Relaxed structures: ZrTiS4

In ZrTiS4, every Zr atom was replaced by Sn or Hf. Each began in the structure of ZrTiS4, and the atoms and the lattice relaxed within its symmetry.

ZrTiS4 (P-3m1), relaxed in PBE+D3(BJ):
{"group": "P-3m1", "cell": {"a": 3.512, "c": 11.233}, "sites": [["S", "2d", "1/3", "2/3", 0.1214], ["S", "2d", "1/3", "2/3", 0.6351], ["Ti", "1a", 0, 0, 0], ["Zr", "1b", 0, 0, 0.5]]}
